Relaxed structures: NaMnO2

One point defect at a time was put into NaMnO2: Na vacancy; Mn vacancy; Li interstitial. The perfect cell has 24 atoms. Its lattice was held, and the atoms relaxed.

A neutral Na vacancy in NaMnO2 (P-1), 24-atom cell, spin-polarized, relaxed in PBEsol (VASP):
23
Lattice="5.6906 2.8264 -0.0138 2.3023 -2.8246 -5.3042 -0.5498 4.2548 -5.3103" pbc="T T T"
Na 0.644 2.85 -7.976
Na 6.294 2.838 -7.972
Na 3.463 4.092 -7.978
O 7.286 1.431 -6.408
O 4.496 2.838 -6.377
O 1.622 4.257 -6.385
O 4.497 5.658 -6.433
O 4.458 -0.004 -6.345
O 1.255 1.439 -6.177
Mn 2.256 0.003 -5.299
Mn 5.128 1.411 -5.303
Mn 2.298 2.837 -5.313
Mn 5.143 4.25 -5.32
Mn 2.34 5.671 -5.327
O 3.34 4.236 -4.449
O 2.99 -1.401 -4.275
O 5.852 -0.01 -4.225
O 2.973 1.417 -4.241
O 0.1 2.837 -4.249
O 5.789 2.843 -4.206
Na 1.132 1.583 -2.648
Na 3.952 2.824 -2.649
Mn 0.017 0.009 -0.012

A neutral Mn vacancy in NaMnO2 (P-1), 24-atom cell, spin-polarized, relaxed in PBEsol (VASP):
23
Lattice="5.6906 2.8264 -0.0138 2.3023 -2.8246 -5.3042 -0.5498 4.2548 -5.3103" pbc="T T T"
Na 3.386 1.393 -8.184
Na 6.132 2.916 -7.935
O 1.793 1.424 -6.534
O 1.744 4.225 -6.455
O 4.488 0.016 -6.426
O 4.22 2.846 -6.252
O 4.063 5.566 -6.162
O 6.752 1.678 -6.15
Mn 2.432 -0.05 -5.436
Mn 2.311 2.805 -5.367
Mn 5.132 1.451 -5.261
Mn 5.011 4.307 -5.193
O 3.38 -1.309 -4.466
O 0.691 2.579 -4.478
O 3.223 1.41 -4.376
O 5.699 0.031 -4.173
O 2.955 4.24 -4.202
O 5.65 2.832 -4.094
Na 1.151 -1.412 -2.652
Na 3.996 0.001 -2.659
Na 1.311 1.341 -2.694
Na 4.057 2.864 -2.444
Mn 2.845 1.413 -0.007

A neutral Li interstitial in NaMnO2 (P-1), 24-atom cell, spin-polarized, relaxed in PBEsol (VASP):
25
Lattice="5.6906 2.8264 -0.0138 2.3023 -2.8246 -5.3042 -0.5498 4.2548 -5.3103" pbc="T T T"
Mn 4.536 2.872 -10.525
Na 6.5 2.565 -8.067
Na 3.5 1.46 -7.956
Li 5.399 4.23 -7.394
O 1.569 1.403 -6.546
O 4.437 -0.025 -6.376
O 7.255 1.39 -6.372
O 4.464 2.926 -6.448
O 1.576 4.312 -6.38
O 4.549 5.621 -6.45
Mn 2.323 0.024 -5.406
Mn 2.261 2.815 -5.351
Mn 5.175 1.429 -5.262
Mn -0.484 4.236 -5.345
Mn 5.03 4.246 -5.154
O 3.014 -1.391 -4.266
O 2.948 1.398 -4.262
O 0.193 2.844 -4.218
O 2.97 4.217 -4.225
O 5.726 2.914 -4.075
O 5.799 -0.068 -3.997
Na 1.33 -1.17 -2.802
Na 3.775 0.035 -2.67
Na 1.157 1.486 -2.645
Na 3.941 2.74 -2.601
